Relaxed structures: LiScTe2

In LiScTe2, a fraction x of the Te atoms was replaced by Se. Every composition used one cell of 8 atoms with 4 of these sites, and the atoms and the lattice relaxed.

LiScTeSe (R3m), relaxed in PBEsol (VASP):
{"group": "R3m", "cell": {"a": 4.446, "c": 19.787}, "sites": [["Li", "3a", 0, 0, 0.2525], ["Sc", "3a", 0, 0, 0.7553], ["Se", "3a", 0, 0, 0.1202], ["Te", "3a", 0, 0, 0.622]]}

LiScSe2 (R3m), relaxed in PBEsol (VASP):
{"group": "R3m", "cell": {"a": 4.244, "c": 19.853}, "sites": [["Li", "3a", 0, 0, 0.26], ["Sc", "3a", 0, 0, 0.7438], ["Se", "3a", 0, 0, 0.1242], ["Se", "3a", 0, 0, 0.622]]}
